Relaxed structures: Co2NiCu

Films of Co2NiCu with (100) faces were cut to different thicknesses. Each has the bulk's composition, and bare surfaces. Indices refer to the conventional cell of the ordered crystal (I4/mmm). On the tetragonal axes of the simpler crystal in which Ni and Cu aren't told apart, (100) is of the type {110}. The in-plane lattice was held at the bulk's, and all atoms relaxed.

Co2NiCu (I4/mmm), spin-polarized, relaxed in PBEsol (GPAW):
{"group": "I4/mmm", "cell": {"a": 3.442, "c": 7.235}, "sites": [["Co", "4d", 0, 0.5, 0.25], ["Cu", "2a", 0, 0, 0], ["Ni", "2b", 0, 0, 0.5]]}

The (100) surface of Co2NiCu (I4/mmm), 3.4 Å film, spin-polarized, relaxed in PBEsol (GPAW):
8
Lattice="7.2356 0 0 0 3.4417 0 0 0 14.7153" pbc="T T F"
Cu 3.618 1.721 6.298
Co 1.701 0 6.617
Co 5.535 0 6.617
Ni 0 1.721 6.725
Ni 3.618 0 7.991
Co 1.917 1.721 8.098
Co 5.318 1.721 8.098
Cu 0 0 8.417

The (100) surface of Co2NiCu (I4/mmm), 5.1 Å film, spin-polarized, relaxed in PBEsol (GPAW):
12
Lattice="7.2356 0 0 0 3.4417 0 0 0 16.4306" pbc="T T F"
Co 1.77 0 6.537
Co 5.466 0 6.537
Ni 0 1.721 6.541
Cu 3.618 1.721 6.468
Cu 0 0 8.215
Ni 3.618 0 8.215
Co 1.828 1.721 8.215
Co 5.408 1.721 8.215
Co 1.77 0 9.894
Co 5.466 0 9.894
Ni 0 1.721 9.889
Cu 3.618 1.721 9.963

The (100) surface of Co2NiCu (I4/mmm), 6.9 Å film, spin-polarized, relaxed in PBEsol (GPAW):
16
Lattice="7.2356 0 0 0 3.4417 0 0 0 18.1459" pbc="T T F"
Cu 3.618 1.721 6.424
Co 1.752 0 6.566
Co 5.484 0 6.566
Ni 0 1.721 6.559
Co 1.817 1.721 8.145
Co 5.418 1.721 8.145
Ni 3.618 0 8.151
Cu 0 0 8.271
Cu 3.618 1.721 9.875
Co 1.801 0 10
Co 5.435 0 10
Ni 0 1.721 9.995
Ni 3.618 0 11.587
Co 1.866 1.721 11.58
Co 5.369 1.721 11.58
Cu 0 0 11.721
